Cubic Na3Co4Ge4 from first principles

The starting structure is that of Na3Pt4Ge4 (I-43m), with Pt replaced by Co.

VASP relaxed the atoms and the lattice in PBE, with PBE PAW potentials (Na_pv, Co, Ge_d), a 520 eV cutoff, Gaussian smearing of 0.1 eV and 5×5×5 k-points along the computed cell's own vectors. The spins are collinear and spin–orbit coupling is left out, so no moment has an orbital part. An atom's moment is the part within a sphere round it, so the atoms' moments needn't add up to the cell's.

Computing times, on virtual CPUs of a shared server
Method | k-points | Work | Runs | Total CPU time
PBE (VASP) | 5×5×5 | 1 cell of 11 atoms, relaxed | 5 | 2.9 h
A total includes any relaxation, mostly from another method's geometry, and further runs for band edges, spin states, other properties or references, whose cells and meshes can differ.

The PBE formation energy is against the pure elements, each relaxed by the same method, and has no fitted corrections. In a test on known compounds, such values lay typically 0.05 eV per atom from measured enthalpies, and over 0.18 in one case of ten. It doesn't show whether the crystal is stable against other compounds.

Property | Method and value
Net spin moment of the 11-atom cell | PBE gives 0.00 μB
Formation energy | PBE gives −0.153 eV/atom
Volume | PBE gives 17.11 Å³ per atom

In PBE the state given has no atom with a moment of 0.1 μB or more, and no gap or one of under 0.1 eV. Its spins started with sizes of 2.5 μB on Co. The crystal was first relaxed from a start with parallel spins, and two other patterns of signs were then tried at that geometry. Both ended with much the same moments as the first. An order that wasn't tried may lie lower. The relaxation kept the symmetry of the atoms and their starting spins. Any distortions of under 0.02 Å were then averaged out.

The crystal is cubic (I-43m). Its 11-atom cell in JSON:
{"lattice_angstrom": [[-3.6105, 3.6105, 3.6105], [3.6105, -3.6105, 3.6105], [3.6105, 3.6105, -3.6105]], "species": ["Na", "Na", "Na", "Co", "Co", "Co", "Co", "Ge", "Ge", "Ge", "Ge"], "fractional": [[0.5, 0.5, 0.0], [0.0, 0.5, 0.5], [0.5, 0.0, 0.5], [0.0, 0.7502, 0.0], [0.0, 0.0, 0.7502], [0.2498, 0.2498, 0.2498], [0.7502, 0.0, 0.0], [0.3819, 0.0, 0.0], [0.0, 0.0, 0.3819], [0.0, 0.3819, 0.0], [0.6181, 0.6181, 0.6181]]}

Spin moments in μB, in the same order of atoms:
PBE: 0.00 0.00 0.00 0.00 0.00 0.00 0.00 0.00 0.00 0.00 0.00